Relaxed structures: YNbO4

In YNbO4, a fraction x of the Nb atoms was replaced by Ta. Every composition used one cell of 12 atoms with 2 of these sites, and the atoms and the lattice relaxed.

YNbO4 (C2/c), relaxed in PBE (VASP):
{"group": "C2/c", "cell": {"a": 7.14, "b": 11.09, "c": 5.128, "beta": 131.98}, "sites": [["Nb", "4e", 0, 0.3911, 0.25], ["O", "8f", 0.1597, 0.2904, 0.1599], ["O", "8f", 0.249, 0.4668, 0.6993], ["Y", "4e", 0, 0.128, 0.75]]}

YNbO4 (C2/c), relaxed in PBEsol (CP2K):
{"group": "C2/c", "cell": {"a": 7.046, "b": 10.93, "c": 5.079, "beta": 131.6}, "sites": [["Nb", "4e", 0, 0.3932, 0.25], ["O", "8f", 0.1617, 0.2882, 0.1632], ["O", "8f", 0.2465, 0.4689, 0.7067], ["Y", "4e", 0, 0.1289, 0.75]]}

Y2TaNbO8 (C2), relaxed in PBE (VASP):
{"group": "C2", "cell": {"a": 7.069, "b": 11.079, "c": 5.106, "beta": 131.11}, "sites": [["Nb", "2b", 0, 0.6056, 0.5], ["O", "4c", 0.1578, 0.2905, 0.9095], ["O", "4c", 0.1579, 0.7087, 0.409], ["O", "4c", 0.2415, 0.5318, 0.9549], ["O", "4c", 0.2494, 0.9674, 0.5391], ["Ta", "2a", 0, 0.3973, 0], ["Y", "2a", 0, 0.8701, 0], ["Y", "2b", 0, 0.13, 0.5]]}

Y2TaNbO8 (C2), relaxed in PBEsol (CP2K):
{"group": "C2", "cell": {"a": 6.981, "b": 10.915, "c": 5.053, "beta": 130.92}, "sites": [["Nb", "2b", 0, 0.6045, 0.5], ["O", "4c", 0.1584, 0.2892, 0.9137], ["O", "4c", 0.1592, 0.7108, 0.4095], ["O", "4c", 0.2411, 0.53, 0.9609], ["O", "4c", 0.2465, 0.4683, 0.462], ["Ta", "2a", 0, 0.3982, 0], ["Y", "2a", 0, 0.8698, 0], ["Y", "2b", 0, 0.1308, 0.5]]}
